Relaxed structures: Fe3Ga

In Fe3Ga, one Ga atom in 8 was replaced by Co, Ni or Cu. All runs used one cell of 32 atoms, in which the atoms and the lattice relaxed.

Co substituting for Ga in Fe3Ga (Pm-3m), 1 in 8, spin-polarized, relaxed in PBEsol:
{"group": "Pm-3m", "cell": {"a": 7.179}, "sites": [["Co", "1a", 0, 0, 0], ["Fe", "12i", 0, 0.2488, 0.2488], ["Fe", "12j", 0.2498, 0.2498, 0.5], ["Ga", "1b", 0.5, 0.5, 0.5], ["Ga", "3c", 0, 0.5, 0.5], ["Ga", "3d", 0, 0, 0.5]]}

Co substituting for Ga in Fe3Ga (Pm-3m), 1 in 8, spin-polarized, relaxed in r2SCAN:
{"group": "Pm-3m", "cell": {"a": 7.28}, "sites": [["Co", "1a", 0, 0, 0], ["Fe", "12i", 0, 0.2488, 0.2488], ["Fe", "12j", 0.2499, 0.2499, 0.5], ["Ga", "1b", 0.5, 0.5, 0.5], ["Ga", "3c", 0, 0.5, 0.5], ["Ga", "3d", 0, 0, 0.5]]}

Ni substituting for Ga in Fe3Ga (Pm-3m), 1 in 8, spin-polarized, relaxed in PBEsol:
{"group": "Pm-3m", "cell": {"a": 7.168}, "sites": [["Fe", "12i", 0, 0.248, 0.248], ["Fe", "12j", 0.2493, 0.2493, 0.5], ["Ga", "1b", 0.5, 0.5, 0.5], ["Ga", "3c", 0, 0.5, 0.5], ["Ga", "3d", 0, 0, 0.5], ["Ni", "1a", 0, 0, 0]]}

Ni substituting for Ga in Fe3Ga (Pm-3m), 1 in 8, spin-polarized, relaxed in r2SCAN:
{"group": "Pm-3m", "cell": {"a": 7.276}, "sites": [["Fe", "12i", 0, 0.2489, 0.2489], ["Fe", "12j", 0.2502, 0.2502, 0.5], ["Ga", "1b", 0.5, 0.5, 0.5], ["Ga", "3c", 0, 0.5, 0.5], ["Ga", "3d", 0, 0, 0.5], ["Ni", "1a", 0, 0, 0]]}

Cu substituting for Ga in Fe3Ga (Pm-3m), 1 in 8, spin-polarized, relaxed in PBEsol:
{"group": "Pm-3m", "cell": {"a": 7.179}, "sites": [["Cu", "1a", 0, 0, 0], ["Fe", "12i", 0, 0.2485, 0.2485], ["Fe", "12j", 0.2495, 0.2495, 0.5], ["Ga", "1b", 0.5, 0.5, 0.5], ["Ga", "3c", 0, 0.5, 0.5], ["Ga", "3d", 0, 0, 0.5]]}

Cu substituting for Ga in Fe3Ga (Pm-3m), 1 in 8, spin-polarized, relaxed in r2SCAN:
{"group": "Pm-3m", "cell": {"a": 7.278}, "sites": [["Cu", "1a", 0, 0, 0], ["Fe", "12i", 0, 0.2489, 0.2489], ["Fe", "12j", 0.2499, 0.2499, 0.5], ["Ga", "1b", 0.5, 0.5, 0.5], ["Ga", "3c", 0, 0.5, 0.5], ["Ga", "3d", 0, 0, 0.5]]}
